Trigonal Ca2Ni6GaC from first principles

This crystal was modelled from Ca2Ni6SiC (R-3m) by replacing Si by Ga.

How was it computed?
Structure relaxed by r2SCAN in the program VASP. Relaxed separately: the machine-learned potential MACE-MPA-0.

Computing times, on virtual CPUs of a shared Intel Xeon server
Method | k-points | One run
r2SCAN (VASP) | 8×8×8 | not given
r2SCAN (GPAW) | 8×8×8 | 9.9 min on 8 CPUs
MACE-MPA-0 | n/a | under 1 s on 1 CPU
PBEsol+DMFT (w2dynamics) | 8×8×8 | not given
One run is the wall time to compute the 10-atom cell from scratch, at fixed geometry with those k-points, plus any analysis of its bands, orbitals and charges, which differs between methods. DMFT's k-points and times are for primitive cells, which can have fewer atoms, and one run covers its bands and all the iterations of its loop.

The properties listed below are for a state with no moment on Ni. The formation energy's elemental references include diamond-cubic C. The density of states is a broadened average over interpolated bands, and can be 20% or more from the value at the Fermi level itself.

Where are the atoms?
The crystal is trigonal (R-3m). Its primitive cell in extended XYZ format, in Å:
10
Lattice="2.6373 1.5226 5.8341 -2.6373 1.5226 5.8341 0 -3.0453 5.8341" pbc="T T T"
C 0 0 8.751
Ga 0 0 0
Ca 0 0 4.936
Ca 0 0 12.566
Ni -1.414 0.817 7.803
Ni 1.414 -0.817 9.7
Ni 0 -1.633 7.803
Ni 0 1.633 9.7
Ni 1.414 0.817 7.803
Ni -1.414 -0.817 9.7

What does the calculation predict?
Formation energy (eV/atom): r2SCAN gives −0.254, MACE-MPA-0 gives −0.246
Volume per atom (Å³): r2SCAN gives 14.06, MACE-MPA-0 gives 14.44
Bulk modulus (GPa): MACE-MPA-0 gives 107
Density of states at E_F (states/eV per atom): r2SCAN gives 0.31

It has no band gap in r2SCAN, and the states at the Fermi level are mainly Ni d. Dynamical mean-field theory (PBEsol+DMFT in w2dynamics; U = 8.5 eV and J = 0.93 eV on Ni d) describes the paramagnet at 600 K. Such results depend on U and J. The paramagnet is a Fermi liquid. It has a mass enhancement of 1.3 and no large unscreened d moment.

What is known of its stability?
At 0 K, MACE-MPA-0 finds no imaginary vibration in a supercell of 80 atoms.